Computed properties of YCoZn4 (F-43m)

YCoZn4 was modelled from YRhZn4 (F-43m) by replacing Rh by Co.

How was it computed?
VASP relaxed the cell in r2SCAN, with PBE PAW potentials (Co, Zn, Y_sv), a 450 eV cutoff, Gaussian smearing of 0.1 eV. That geometry also served for the hybrid HSE06 (Quantum ESPRESSO). A copy was also relaxed with PBEsol (VASP).

Computing times, on virtual CPUs of a shared AMD EPYC server
Method | k-points | One run
r2SCAN (VASP) | 10×10×10 | not given
PBEsol (VASP) | 10×10×10 | not given
r2SCAN+rVV10 (VASP) | 10×10×10 | not given
HSE06 (Quantum ESPRESSO) | 6×6×6 | 2.4 h on 16 CPUs
RPA@r2SCAN (VASP) | n/a | not given
PBEsol+DMFT (w2dynamics) | 14×14×14 | not given
One run is the wall time to compute the 6-atom cell from scratch, at fixed geometry with those k-points, plus any analysis of its bands, orbitals and charges, which differs between methods. The RPA's time for a cell covers about twenty starts of its program, on the primitive cell and several k-meshes, which count as one run. DMFT's k-points and times are for primitive cells, which can have fewer atoms, and one run covers its bands and all the iterations of its loop.

The HSE06 k-mesh misses a band edge, which was reached by a step of 0.30 eV along the r2SCAN bands. The properties listed below are for a state with no moment on Co. Optical values are for the mean permittivity over polarisations, from direct transitions, broadened by 0.1 eV or more, and lack excitons, local fields and phonons. They have a k-mesh of their own (16×16×16), which can leave them a few per cent off. For HSE06 they come from the transitions of r2SCAN, all moved by the difference between the direct gaps, which can jump by a few tenths of an eV where that gap changes its k-point or its bands. The onset of absorption is not the band gap. In tests on known crystals, it was typically 23% too low in PBEsol and 8% too low in r2SCAN, but 9% too high with the hybrid HSE06.

Where are the atoms?
The crystal is cubic (F-43m). Its primitive cell in extended XYZ format, in Å:
6
Lattice="0 3.5729 3.5729 3.5729 0 3.5729 3.5729 3.5729 0" pbc="T T T"
Zn 4.456 2.689 4.456
Zn 4.456 4.456 2.689
Zn 2.689 2.689 2.689
Zn 2.689 4.456 4.456
Y 0 0 0
Co 5.359 5.359 5.359

What is known of its stability?
At 0 K, the machine-learned potential MACE-MPA-0 finds no imaginary vibration in a supercell of 48 atoms. The RPA's numerical error is about 5 meV per atom in a crystal with a clear gap and 15 in one without, or at times three times that, so it doesn't resolve smaller differences. Its formation energies count from magnetic elements whose own energies can be 0.1 to 0.2 eV per atom off. In RPA@r2SCAN (VASP), at the r2SCAN geometry, this crystal's formation energy from the elements is −0.194 eV/atom.

What does the calculation predict?
Band gap (eV): r2SCAN gives 0.27, HSE06 gives 0.29, PBEsol gives 0.30
Formation energy (eV/atom): r2SCAN gives −0.172, PBEsol gives −0.203
Volume per atom (Å³): r2SCAN gives 15.20, PBEsol gives 14.90
Onset of strong absorption (10 per μm), in eV: r2SCAN gives 0.96, HSE06 gives 1.07, PBEsol gives 0.90
Reflectance at 589 nm (%): r2SCAN gives 61.9, HSE06 gives 59.0, PBEsol gives 64.2
Refractive index at 589 nm: r2SCAN gives 5.10, HSE06 gives 4.94, PBEsol gives 4.72

Dynamical mean-field theory (PBEsol+DMFT in w2dynamics; U = 7.3 eV and J = 0.88 eV on Co d) describes the paramagnet at 600 K. Such results depend on U and J, and a gap is typically 0.6 eV off. The paramagnet is an insulator, whose states are 73% Co d just below the gap and 33% just above. It has a gap of about 0.2 eV and no large unscreened d moment.